Relaxed structures: MgTiIrGa

In MgTiIrGa, every Mg atom was replaced by Zn or Sr. Each began in the structure of MgTiIrGa, and the atoms and the lattice relaxed within its symmetry.

MgTiIrGa (F-43m), relaxed in vdW-DF3-opt1 (Quantum ESPRESSO):
{"group": "F-43m", "cell": {"a": 6.182}, "sites": [["Ga", "4d", 0.25, 0.25, 0.75], ["Ir", "4b", 0, 0, 0.5], ["Mg", "4a", 0, 0, 0], ["Ti", "4c", 0.25, 0.25, 0.25]]}

MgTiIrGa (F-43m), relaxed in WC (ABINIT):
{"group": "F-43m", "cell": {"a": 6.191}, "sites": [["Ga", "4d", 0.25, 0.25, 0.75], ["Ir", "4b", 0, 0, 0.5], ["Mg", "4a", 0, 0, 0], ["Ti", "4c", 0.25, 0.25, 0.25]]}

ZnTiIrGa (F-43m), relaxed in HSE06 (VASP):
{"group": "F-43m", "cell": {"a": 6.123}, "sites": [["Ga", "4d", 0.25, 0.25, 0.75], ["Ir", "4b", 0, 0, 0.5], ["Ti", "4c", 0.25, 0.25, 0.25], ["Zn", "4a", 0, 0, 0]]}

ZnTiIrGa (F-43m), relaxed in vdW-DF3-opt1 (Quantum ESPRESSO):
{"group": "F-43m", "cell": {"a": 6.104}, "sites": [["Ga", "4d", 0.25, 0.25, 0.75], ["Ir", "4b", 0, 0, 0.5], ["Ti", "4c", 0.25, 0.25, 0.25], ["Zn", "4a", 0, 0, 0]]}

ZnTiIrGa (F-43m), relaxed in WC (ABINIT):
{"group": "F-43m", "cell": {"a": 6.111}, "sites": [["Ga", "4d", 0.25, 0.25, 0.75], ["Ir", "4b", 0, 0, 0.5], ["Ti", "4c", 0.25, 0.25, 0.25], ["Zn", "4a", 0, 0, 0]]}

ZnTiIrGa (F-43m), relaxed in SCAN (VASP):
{"group": "F-43m", "cell": {"a": 6.075}, "sites": [["Ga", "4d", 0.25, 0.25, 0.75], ["Ir", "4b", 0, 0, 0.5], ["Ti", "4c", 0.25, 0.25, 0.25], ["Zn", "4a", 0, 0, 0]]}

SrTiIrGa (F-43m), unstable to distortion according to a learned potential, relaxed in vdW-DF3-opt1 (Quantum ESPRESSO):
{"group": "F-43m", "cell": {"a": 6.558}, "sites": [["Ga", "4d", 0.25, 0.25, 0.75], ["Ir", "4b", 0, 0, 0.5], ["Sr", "4a", 0, 0, 0], ["Ti", "4c", 0.25, 0.25, 0.25]]}

SrTiIrGa (F-43m), unstable to distortion according to a learned potential, relaxed in WC (ABINIT):
{"group": "F-43m", "cell": {"a": 6.559}, "sites": [["Ga", "4d", 0.25, 0.25, 0.75], ["Ir", "4b", 0, 0, 0.5], ["Sr", "4a", 0, 0, 0], ["Ti", "4c", 0.25, 0.25, 0.25]]}

ZnTiIrGa (F-43m), held on the lattice of MgTiIrGa, relaxed in HSE06 (VASP):
{"group": "F-43m", "cell": {"a": 6.19}, "sites": [["Ga", "4d", 0.25, 0.25, 0.75], ["Ir", "4b", 0, 0, 0.5], ["Ti", "4c", 0.25, 0.25, 0.25], ["Zn", "4a", 0, 0, 0]]}

ZnTiIrGa (F-43m), held on the lattice of MgTiIrGa, relaxed in r2SCAN (VASP):
{"group": "F-43m", "cell": {"a": 6.202}, "sites": [["Ga", "4d", 0.25, 0.25, 0.75], ["Ir", "4b", 0, 0, 0.5], ["Ti", "4c", 0.25, 0.25, 0.25], ["Zn", "4a", 0, 0, 0]]}

ZnTiIrGa (F-43m), held on the lattice of MgTiIrGa, relaxed in vdW-DF3-opt1 (Quantum ESPRESSO):
{"group": "F-43m", "cell": {"a": 6.182}, "sites": [["Ga", "4d", 0.25, 0.25, 0.75], ["Ir", "4b", 0, 0, 0.5], ["Ti", "4c", 0.25, 0.25, 0.25], ["Zn", "4a", 0, 0, 0]]}

ZnTiIrGa (F-43m), held on the lattice of MgTiIrGa, relaxed in WC (ABINIT):
{"group": "F-43m", "cell": {"a": 6.191}, "sites": [["Ga", "4d", 0.25, 0.25, 0.75], ["Ir", "4b", 0, 0, 0.5], ["Ti", "4c", 0.25, 0.25, 0.25], ["Zn", "4a", 0, 0, 0]]}

ZnTiIrGa (F-43m), held on the lattice of MgTiIrGa, relaxed in SCAN (VASP):
{"group": "F-43m", "cell": {"a": 6.157}, "sites": [["Ga", "4d", 0.25, 0.25, 0.75], ["Ir", "4b", 0, 0, 0.5], ["Ti", "4c", 0.25, 0.25, 0.25], ["Zn", "4a", 0, 0, 0]]}
